Relaxed structures: HfTaSi

Films of HfTaSi with (010) faces were cut to different thicknesses. Each has the bulk's composition, and bare surfaces. Indices refer to the conventional cell of the ordered crystal (Amm2). The in-plane lattice was held at the bulk's, and all atoms relaxed.

The (010) surface of HfTaSi (Amm2), 3.5 Å film, relaxed in PBE (VASP):
12
Lattice="4.47 0 0 0 13.3829 0 0 0 14.7627" pbc="T T F"
Hf 0 7.976 5.648
Si 2.235 9.687 5.843
Si 0 13.036 6.836
Ta 2.235 1.191 7.062
Hf 2.235 5.097 7.062
Ta 0 3.162 7.274
Ta 0 9.854 7.489
Ta 2.235 7.882 7.701
Hf 2.235 11.789 7.701
Si 0 6.344 7.927
Si 2.235 2.996 8.92
Hf 0 1.284 9.115

The (010) surface of HfTaSi (Amm2), 5.3 Å film, relaxed in PBE (VASP):
18
Lattice="4.47 0 0 0 13.3829 0 0 0 16.5254" pbc="T T F"
Hf 2.235 5.289 6.444
Ta 2.235 1.529 6.467
Ta 0 3.439 6.518
Hf 0 7.689 6.545
Si 0 12.547 6.797
Si 2.235 9.695 6.948
Hf 0 1.379 8.263
Si 2.235 3.298 8.263
Si 0 5.562 8.263
Ta 2.235 7.443 8.263
Ta 0 10.16 8.263
Hf 2.235 12.227 8.263
Si 2.235 9.695 9.578
Si 0 12.547 9.728
Ta 0 3.439 10.007
Hf 0 7.689 9.98
Ta 2.235 1.529 10.059
Hf 2.235 5.289 10.081

The (010) surface of HfTaSi (Amm2), 7.1 Å film, relaxed in PBE (VASP):
24
Lattice="4.47 0 0 0 13.3829 0 0 0 18.288" pbc="T T F"
Si 0 1.008 5.332
Ta 2.235 1.728 6.252
Hf 0 7.556 6.59
Ta 0 3.388 6.762
Hf 2.235 5.115 6.809
Si 2.235 9.456 6.827
Hf 2.235 11.956 7.964
Hf 0 0.984 8.117
Ta 0 9.934 8.242
Ta 2.235 7.359 8.412
Si 2.235 2.923 8.533
Si 0 5.508 8.514
Si 2.235 9.614 9.755
Si 0 12.2 9.774
Ta 2.235 0.668 9.876
Ta 0 3.242 10.046
Hf 0 7.675 10.171
Hf 2.235 5.265 10.324
Si 2.235 2.764 11.461
Ta 0 10.08 11.526
Hf 2.235 11.806 11.479
Hf 0 0.864 11.698
Ta 2.235 8.419 12.036
Si 0 7.7 12.956
